Relaxed structures: Fe5CoPt2

One point defect at a time was put into Fe5CoPt2: Pt-on-Co antisite; Pt vacancy. The perfect cell has 32 atoms. Its lattice was held, and the atoms relaxed.

Fe5CoPt2 (I4/mmm), spin-polarized, relaxed in PBEsol:
{"group": "I4/mmm", "cell": {"a": 5.203, "c": 7.261}, "sites": [["Co", "2b", 0, 0, 0.5], ["Fe", "2a", 0, 0, 0], ["Fe", "8f", 0.25, 0.25, 0.25], ["Pt", "4c", 0, 0.5, 0]]}

A neutral Pt-on-Co antisite in Fe5CoPt2 (I4/mmm), 32-atom cell, spin-polarized, relaxed in PBEsol:
{"group": "I4/mmm", "cell": {"a": 7.358, "c": 14.522}, "sites": [["Co", "2a", 0, 0, 0], ["Co", "4d", 0, 0.5, 0.25], ["Fe", "4c", 0, 0.5, 0], ["Fe", "4e", 0, 0, 0.2557], ["Fe", "16n", 0, 0.2446, 0.1265], ["Fe", "16n", 0, 0.26, 0.3745], ["Pt", "2b", 0, 0, 0.5], ["Pt", "8f", 0.25, 0.25, 0.25], ["Pt", "8h", 0.2449, 0.2449, 0]]}

A neutral Pt vacancy in Fe5CoPt2 (I4/mmm), 32-atom cell, spin-polarized, relaxed in PBEsol:
{"group": "Fmmm", "cell": {"a": 10.406, "b": 10.406, "c": 14.522}, "sites": [["Co", "8c", 0, 0.25, 0.25], ["Co", "8g", 0.2463, 0, 0], ["Fe", "8d", 0.25, 0, 0.25], ["Fe", "8h", 0, 0.2465, 0], ["Fe", "32p", 0.1227, 0.1213, 0.1205], ["Fe", "32p", 0.1249, 0.1259, 0.3742], ["Pt", "4b", 0, 0, 0.5], ["Pt", "8e", 0.25, 0.25, 0], ["Pt", "8f", 0.25, 0.25, 0.25], ["Pt", "8i", 0, 0, 0.2479]]}
